Relaxed structures: WTiSe3Te

Biaxial strain was applied to a sheet of WTiSe3Te in its plane. Positive strain is tensile. Only the atoms relaxed in the strained cells.

A sheet of WTiSe3Te, -1.5% biaxial strain in its plane, relaxed in PBE (VASP):
6
Lattice="3.3892 0 0 0 5.9534 0 0 0 16.54" pbc="T T F"
Te 0 3.986 6.511
Se 1.695 1.01 6.702
Ti 0 1.877 8.4
W 1.695 5.032 8.379
Se 0 3.968 9.958
Se 1.695 0.989 10.073

A sheet of WTiSe3Te, -0.75% biaxial strain in its plane, relaxed in PBE (VASP):
6
Lattice="3.415 0 0 0 5.9987 0 0 0 16.54" pbc="T T F"
Te 0 4.02 6.522
Se 1.707 1.015 6.708
Ti 0 1.886 8.399
W 1.707 5.076 8.382
Se 0 3.999 9.946
Se 1.707 0.995 10.067

A sheet of WTiSe3Te, +0.75% biaxial strain in its plane, relaxed in PBE (VASP):
6
Lattice="3.4666 0 0 0 6.0894 0 0 0 16.54" pbc="T T F"
Te 0 4.089 6.541
Se 1.733 1.024 6.72
Ti 0 1.907 8.396
W 1.733 5.159 8.386
Se 0 4.062 9.926
Se 1.733 1.008 10.054

A sheet of WTiSe3Te, +1.5% biaxial strain in its plane, relaxed in PBE (VASP):
6
Lattice="3.4924 0 0 0 6.1347 0 0 0 16.54" pbc="T T F"
Te 0 4.124 6.55
Se 1.746 1.028 6.727
Ti 0 1.917 8.395
W 1.746 5.201 8.388
Se 0 4.094 9.917
Se 1.746 1.013 10.048
